Crystal record: GdAu4In6 (Fddd)

The starting structure is that of KAu4Sn6 (Fddd), with K replaced by Gd, and Sn replaced by In.

Method
VASP relaxed the atoms and the lattice in PBE+U, with PBE PAW potentials (In_d, Gd, Au), a 520 eV cutoff, Gaussian smearing of 0.1 eV, U = 6 eV on Gd f and 4×4×4 k-points along the computed cell's own vectors. The spins are collinear and spin–orbit coupling is left out, so no moment has an orbital part. An atom's moment is the part within a sphere round it, so the atoms' moments needn't add up to the cell's. In a test, a search of spin orders like the one below ended with antiparallel spins for three in four known antiferromagnets, and with parallel ones for seven in eight ferromagnets.

Computing times, on virtual CPUs of a shared Intel Xeon server
Method | k-points | Work | Runs | Total CPU time
PBE+U (VASP) | 4×4×4 | 1 cell of 22 atoms, relaxed | 8 | 37 h
A total includes any relaxation, mostly from another method's geometry, and further runs for band edges, spin states, other properties or references, whose cells and meshes can differ.

The PBE+U formation energy is against the pure elements, each relaxed by the same method, and has no fitted corrections. In a test on known compounds, such values lay typically 0.05 eV per atom from measured enthalpies, and over 0.18 in one case of ten. It doesn't show whether the crystal is stable against other compounds.

Structure
The crystal is orthorhombic (Fddd). Its 22-atom cell in JSON:
{"lattice_angstrom": [[4.4197, 4.7692, 0.0], [-4.4197, 4.7692, 0.0], [4.4197, 0.0, 12.5211]], "species": ["In", "In", "In", "In", "In", "In", "In", "In", "In", "In", "In", "In", "Gd", "Gd", "Au", "Au", "Au", "Au", "Au", "Au", "Au", "Au"], "fractional": [[0.8884, 0.6188, 0.7375], [0.6458, 0.6458, 0.0], [0.6188, 0.8884, 0.2625], [0.8759, 0.1314, 0.7625], [0.3616, 0.6312, 0.7625], [0.8958, 0.8958, 0.5], [0.1314, 0.8759, 0.2375], [0.3741, 0.1186, 0.7375], [0.6042, 0.6042, 0.5], [0.3542, 0.3542, 0.0], [0.1186, 0.3741, 0.2625], [0.6312, 0.3616, 0.2375], [0.0, 0.0, 0.0], [0.25, 0.25, 0.5], [0.8054, 0.1946, 0.3893], [0.9396, 0.5604, 0.1207], [0.3104, 0.6896, 0.3793], [0.5604, 0.9396, 0.8793], [0.0554, 0.4446, 0.8893], [0.1946, 0.8054, 0.6107], [0.6896, 0.3104, 0.6207], [0.4446, 0.0554, 0.1107]]}

Spin moments in μB, in the same order of atoms:
PBE+U: 0.00 0.00 0.00 0.00 0.00 0.00 0.00 0.00 0.00 0.00 0.00 0.00 6.98 −6.98 0.00 0.00 0.00 0.00 0.00 0.00 0.00 0.00

Results
Property | Method and value
Net spin moment of the 22-atom cell | PBE+U gives 0.00 μB
Formation energy | PBE+U gives −0.303 eV/atom
Volume | PBE+U gives 23.99 Å³ per atom

In PBE+U the state given has antiparallel spins that cancel, and no gap or one of under 0.1 eV. Its spins started with sizes of 7 μB on Gd. The crystal was first relaxed from a start with parallel spins, and one other pattern of signs was then tried at that geometry. That lay 3 meV per atom of Gd below the first state, so it was relaxed in its turn and is the one given. The first had parallel spins, with a net moment of 14.72 μB for this cell. So small a difference leaves the true order open. The relaxation kept the symmetry of the atoms and their starting spins. Any distortions of under 0.02 Å were then averaged out.